Computed properties of HfAg4Au4 (Cm)

This crystal was derived from TiAu8 (I4/mmm) by replacing Ti by Hf, then replacing 50% of the Au by Ag in an ordered pattern.

The geometry is from r2SCAN (VASP, 450 eV cutoff) under symmetry constraints. Values from PBEsol (VASP) and the machine-learned potential MACE-MPA-0 follow a separate relaxation.

Computing times, on virtual CPUs of a shared AMD EPYC server
Method | k-points | One run
r2SCAN (VASP) | 8×8×8 | not given
r2SCAN (GPAW) | 8×8×8 | 18 min on 8 CPUs
PBEsol (VASP) | 8×8×8 | not given
MACE-MPA-0 | n/a | under 1 s on 1 CPU
One run is the wall time to compute the 9-atom cell from scratch, at fixed geometry with those k-points, plus any analysis of its bands, orbitals and charges, which differs between methods.

The density of states is a broadened average over interpolated bands, and can be 20% or more from the value at the Fermi level itself.

Property | Method and value
Formation energy (eV/atom) | r2SCAN gives −0.125, PBEsol gives −0.130, MACE-MPA-0 gives −0.140
Volume per atom (Å³) | r2SCAN gives 17.87, PBEsol gives 17.22, MACE-MPA-0 gives 18.25
Bulk modulus (GPa) | MACE-MPA-0 gives 102
Density of states within 0.4 eV of E_F (states/eV per atom) | r2SCAN gives 0.45, PBEsol gives 0.48

It has no band gap in r2SCAN.

At 0 K, MACE-MPA-0 finds no imaginary vibration in a supercell of 72 atoms. Its r2SCAN energy of mixing from HfAu8 and HfAg8 in the I4/mmm structure is −69 meV/atom.

Monoclinic, Cm (No. 8), with a = 12.581 Å, b = 4.054 Å, c = 8.874 Å, β = 134.7°
Hf 2a (0.0059, 0, 0.011)
Au 2a (0.3396, 0, 0.991), 2a (0.6624, 0, 0.323), 2a (0.9997, 0, 0.686), 2a (0.3291, 0, 0.328)
Ag 2a (0.6746, 0, 0.001), 2a (0.3284, 0, 0.659), 2a (0.9981, 0, 0.340), 2a (0.6622, 0, 0.662)